Relaxed structures: Zr2InN

In Zr2InN, every In atom was replaced by Sc, Tl or Bi. Each began in the structure of Zr2InN, and the atoms and the lattice relaxed within its symmetry.

Zr2InN (P63/mmc), relaxed in r2SCAN (VASP):
{"group": "P6_3/mmc", "cell": {"a": 3.292, "c": 14.9}, "sites": [["In", "2c", "1/3", "2/3", 0.25], ["N", "2a", 0, 0, 0], ["Zr", "4f", "1/3", "2/3", 0.584]]}

Zr2TlN (P63/mmc), relaxed in PBEsol (VASP):
{"group": "P6_3/mmc", "cell": {"a": 3.284, "c": 14.763}, "sites": [["N", "2a", 0, 0, 0], ["Tl", "2c", "1/3", "2/3", 0.25], ["Zr", "4f", "1/3", "2/3", 0.583]]}

Zr2BiN (P63/mmc), relaxed in PBEsol (VASP):
{"group": "P6_3/mmc", "cell": {"a": 3.462, "c": 13.669}, "sites": [["Bi", "2c", "1/3", "2/3", 0.25], ["N", "2a", 0, 0, 0], ["Zr", "4f", "1/3", "2/3", 0.5809]]}

Zr2BiN (P63/mmc), held on the lattice of Zr2InN, relaxed in r2SCAN (VASP):
{"group": "P6_3/mmc", "cell": {"a": 3.293, "c": 14.901}, "sites": [["Bi", "2c", "1/3", "2/3", 0.25], ["N", "2a", 0, 0, 0], ["Zr", "4f", "1/3", "2/3", 0.5835]]}

Zr2BiN (P63/mmc), held on the lattice of Zr2InN, relaxed in PBEsol (VASP):
{"group": "P6_3/mmc", "cell": {"a": 3.264, "c": 14.786}, "sites": [["Bi", "2c", "1/3", "2/3", 0.25], ["N", "2a", 0, 0, 0], ["Zr", "4f", "1/3", "2/3", 0.5833]]}
